Relaxed structures: Fe3Co2

Biaxial strain was applied to Fe3Co2 in the (0001) plane. Positive strain is tensile. The atoms and the rest of the lattice relaxed, so that the only stress is the imposed one.

Fe3Co2 (P-3m1), -1.5% biaxial strain in the (0001) plane, spin-polarized, relaxed in PBEsol (VASP):
{"group": "P-3m1", "cell": {"a": 3.799, "c": 4.805}, "sites": [["Co", "2d", "1/3", "2/3", 0.1578], ["Fe", "1a", 0, 0, 0], ["Fe", "2d", "1/3", "2/3", 0.6433]]}

Fe3Co2 (P-3m1), -3% biaxial strain in the (0001) plane, spin-polarized, relaxed in PBEsol (VASP):
{"group": "P-3m1", "cell": {"a": 3.741, "c": 4.877}, "sites": [["Co", "2d", "1/3", "2/3", 0.1595], ["Fe", "1a", 0, 0, 0], ["Fe", "2d", "1/3", "2/3", 0.6421]]}

Fe3Co2 (P-3m1), -4.5% biaxial strain in the (0001) plane, spin-polarized, relaxed in PBEsol (VASP):
{"group": "P-3m1", "cell": {"a": 3.683, "c": 4.964}, "sites": [["Co", "2d", "1/3", "2/3", 0.1614], ["Fe", "1a", 0, 0, 0], ["Fe", "2d", "1/3", "2/3", 0.6409]]}

Fe3Co2 (P-3m1), -4.5% biaxial strain in the (0001) plane, other dimensions held, spin-polarized, relaxed in PBEsol (VASP):
{"group": "P-3m1", "cell": {"a": 3.683, "c": 4.748}, "sites": [["Co", "2d", "1/3", "2/3", 0.1585], ["Fe", "1a", 0, 0, 0], ["Fe", "2d", "1/3", "2/3", 0.6404]]}
